Relaxed structures: TaMoS2Se2

In TaMoS2Se2, one S atom in 8 was replaced by P or Cl. All runs used one cell of 24 atoms, in which the atoms and the lattice relaxed.

TaMoS2Se2 (P-6m2), relaxed in r2SCAN+D3(BJ) (VASP):
{"group": "P-6m2", "cell": {"a": 3.312, "c": 12.584}, "sites": [["Mo", "1e", "2/3", "1/3", 0], ["S", "2i", "2/3", "1/3", 0.3764], ["Se", "2g", 0, 0, 0.1312], ["Ta", "1b", 0, 0, 0.5]]}

P substituting for S in TaMoS2Se2 (P-6m2), 1 in 8, relaxed in r2SCAN+D3(BJ) (VASP):
{"group": "P3m1", "cell": {"a": 6.641, "c": 12.541}, "sites": [["Mo", "1a", 0, 0, 0.9999], ["Mo", "3d", 0.0001, 0.5, 0.0005], ["P", "1a", 0, 0, 0.3715], ["S", "1a", 0, 0, 0.6277], ["S", "3d", 0.5003, 0.0006, 0.6229], ["S", "3d", 0.5003, 0.0006, 0.3771], ["Se", "1b", "1/3", "2/3", 0.1319], ["Se", "1b", "1/3", "2/3", 0.869], ["Se", "3d", 0.3325, 0.1663, 0.1318], ["Se", "3d", 0.3338, 0.1669, 0.8689], ["Ta", "1b", "1/3", "2/3", 0.501], ["Ta", "3d", 0.3229, 0.1614, 0.4985]]}

P substituting for S in TaMoS2Se2 (P-6m2), 1 in 8, relaxed in rev-vdW-DF2 (VASP):
{"group": "P3m1", "cell": {"a": 6.634, "c": 12.491}, "sites": [["Mo", "1a", 0, 0, 0.9997], ["Mo", "3d", 0.5, 0, 0.0006], ["P", "1a", 0, 0, 0.371], ["S", "1a", 0, 0, 0.6278], ["S", "3d", 0.0003, 0.5001, 0.6254], ["S", "3d", 0.0003, 0.5002, 0.3746], ["Se", "1b", "1/3", "2/3", 0.1341], ["Se", "1b", "1/3", "2/3", 0.8669], ["Se", "3d", 0.332, 0.166, 0.1341], ["Se", "3d", 0.3339, 0.167, 0.8667], ["Ta", "1b", "1/3", "2/3", 0.501], ["Ta", "3d", 0.3281, 0.1641, 0.4985]]}

Cl substituting for S in TaMoS2Se2 (P-6m2), 1 in 8, relaxed in r2SCAN+D3(BJ) (VASP):
{"group": "P3m1", "cell": {"a": 6.613, "c": 12.667}, "sites": [["Cl", "1a", 0, 0, 0.3746], ["Mo", "1a", 0, 0, 0.9992], ["Mo", "3d", 0.0001, 0.5, 0.9991], ["S", "1a", 0, 0, 0.616], ["S", "3d", 0.001, 0.5005, 0.6263], ["S", "3d", 0.0027, 0.5013, 0.3773], ["Se", "1b", "1/3", "2/3", 0.1298], ["Se", "1b", "1/3", "2/3", 0.8686], ["Se", "3d", 0.3331, 0.1665, 0.8685], ["Se", "3d", 0.3336, 0.1668, 0.1297], ["Ta", "1b", "1/3", "2/3", 0.5023], ["Ta", "3d", 0.3511, 0.1756, 0.5022]]}

Cl substituting for S in TaMoS2Se2 (P-6m2), 1 in 8, relaxed in rev-vdW-DF2 (VASP):
{"group": "P3m1", "cell": {"a": 6.61, "c": 12.663}, "sites": [["Cl", "1a", 0, 0, 0.3744], ["Mo", "1a", 0, 0, 0.999], ["Mo", "3d", 0.0001, 0.5, 0.9989], ["S", "1a", 0, 0, 0.6179], ["S", "3d", 0.0008, 0.5004, 0.6277], ["S", "3d", 0.0025, 0.5012, 0.376], ["Se", "1b", "1/3", "2/3", 0.1313], ["Se", "1b", "1/3", "2/3", 0.8668], ["Se", "3d", 0.333, 0.1665, 0.8667], ["Se", "3d", 0.3337, 0.1668, 0.1312], ["Ta", "1b", "1/3", "2/3", 0.5023], ["Ta", "3d", 0.3498, 0.1749, 0.5023]]}
